Trigonal CaNiCu2 from first principles

CaNiCu2 was modelled from SrNiCu2 (R3m) by replacing Sr by Ca.

Method
We optimised the atoms and lattice with plane-wave r2SCAN in our DFT code, keeping the symmetry. For comparison we relaxed it with PBEsol (our DFT code).

Computing times, on virtual CPUs of a shared Intel Xeon server
Method | k-points | One run
r2SCAN (our DFT code) | 11×11×11 | 78 s on 1 CPU
PBEsol (our DFT code) | 11×11×11 | 48 s on 1 CPU
SCAN (GPAW) | 11×11×11 | not given
TASK (VASP) | 11×11×11 | not given
One run is the wall time to compute the 4-atom cell from scratch, at fixed geometry with those k-points, plus any analysis of its bands, orbitals and charges, which differs between methods.

The properties listed below are for a state with no moment on Ni. The plasma energy is the unscreened one, from the bands' slopes on the Fermi surface, which was sampled on a fine grid of its own, and not on the k-mesh. It is not the plasmon's energy, which is shifted by transitions between bands. Among metals that have been measured, Drude fits to optical data mostly come within 10% of such values for simple and noble metals. They are up to about 40% lower for transition metals and their compounds, and lower still for strongly correlated ones. The mean over directions is a root mean square, and can be far from the value in any one direction: here the values in the basal plane and along c differ by a factor of up to 1.5. The resistivity is only the part that phonons cause in a perfect, ordered crystal, by the Boltzmann equation with harmonic phonons and no thermal expansion. In tests, half of 74 compounds measured 1.1 to 2 times r2SCAN's value, or 1.2 to 2.1 times PBEsol's, in part from their defects. A quarter measured more, carbides often several times as much, and a few about a third less than was computed. The mean over directions is the inverse of the mean conductivity, and is near a polycrystal's value.

Structure
{"space_group": "R3m (No. 160, hexagonal axes)", "abc_angstrom": [4.093, 4.093, 14.41], "angles": [90, 90, 120], "sites": [["Ni", "3a", 0, 0, 0.8115], ["Cu", "3a", 0, 0, 0.4952], ["Cu", "3a", 0, 0, 0.1907], ["Ca", "3a", 0, 0, 0]]}

Properties
Method | Formation energy (eV/atom) | Volume per atom (Å³) | Resistivity from phonons at 300 K (mean over directions), in μΩ cm | Drude plasma energy (mean over directions), in eV
r2SCAN | −0.063 | 17.42 | 6.38 | 5.31
PBEsol | −0.057 | 17.06 | 6.15 | 5.24

It has no band gap in r2SCAN.

Stability
At 0 K, r2SCAN finds no imaginary vibration in a supercell of 256 atoms.